BeAg2SiTe3Se (P1)

This crystal was built from BeAg2SiTe4 (I-4) by replacing 25% of the Te by Se in an ordered pattern.

The geometry is from HSE06 (VASP, 450 eV cutoff). Single-point runs followed with HLE17 (VASP). Values from r2SCAN (VASP) follow a separate relaxation.

Computing times, on virtual CPUs of a shared Intel Xeon server
Method | k-points | One run
HSE06 (VASP) | 2×2×2 | 4.5 min on 2 CPUs
r2SCAN (VASP) | 6×6×6 | 6.2 min on 4 CPUs
HLE17 (VASP) | 6×6×6 | 22 min on 2 CPUs
One run is the wall time to compute the 8-atom cell from scratch, at fixed geometry with those k-points, plus any analysis of its bands, orbitals and charges, which differs between methods. Semilocal runs correct the energies, forces and stresses of HSE06 (VASP) for a coarse k-mesh, and a single run's time leaves them out.

Spin-orbit coupling is left out of the properties listed below, though the crystal holds Te. Optical values are for the mean permittivity over polarisations, from direct transitions, broadened by 0.1 eV or more, and lack excitons, local fields and phonons. They have a k-mesh of their own (10×10×10), which can leave them a few per cent off. For HSE06 they come from its own bands, often on a coarser mesh. The onset of absorption is not the band gap. In tests on known crystals, it was typically 23% too low in PBEsol and 8% too low in r2SCAN, but 9% too high with the hybrid HSE06. In tests on transparent crystals, the index at 589 nm was typically 11% too high in PBEsol and 6% too high in r2SCAN, and 3 or 4% off with the hybrid HSE06. HLE17 is the meta-GGA TPSS with its exchange raised by a quarter and its correlation halved, for band gaps. The HSE06 k-mesh is coarse, which can put its gap about 0.1 eV off.

The crystal is triclinic (P1). Its primitive cell in POSCAR format:
BeAg2SiTe3Se
1.0
-3.1329 3.1107 5.5978
2.9933 -3.1213 5.5286
3.1321 3.1205 -5.6035
Be Si Ag Se Te
1 1 2 1 3
Direct
0.4944 0.5228 0.0046
0.7362 0.2338 0.4789
0.0213 0.9983 0.0101
0.2538 0.7463 0.5117
0.4226 0.8706 0.0465
0.1313 0.1694 0.545
0.8162 0.3681 0.9484
0.6242 0.5906 0.4547

Band gap (eV): HSE06 gives 1.96, r2SCAN gives 1.38, HLE17 gives 1.66
Formation energy (eV/atom): HSE06 gives −0.316, r2SCAN gives −0.262
Volume per atom (Å³): HSE06 gives 26.54, r2SCAN gives 26.57
Onset of strong absorption (10 per μm), in eV: HSE06 gives 2.68, r2SCAN gives 2.11, HLE17 gives 2.18
Reflectance at 589 nm (%): HSE06 gives 25.9, r2SCAN gives 35.0, HLE17 gives 30.4

In HSE06 the gap is nearly direct; the valence edge is mainly Te p. The hybrid DD-RSH-CAM in the program VASP has no result, as it needs a permittivity, and no sound one was reached.

At 0 K, PBEsol in the program VASP finds no imaginary vibration at the zone centre. Its HSE06 energy of mixing from BeAg2SiTe4 and BeAg2SiSe4 in the I-4 structure is +10 meV/atom.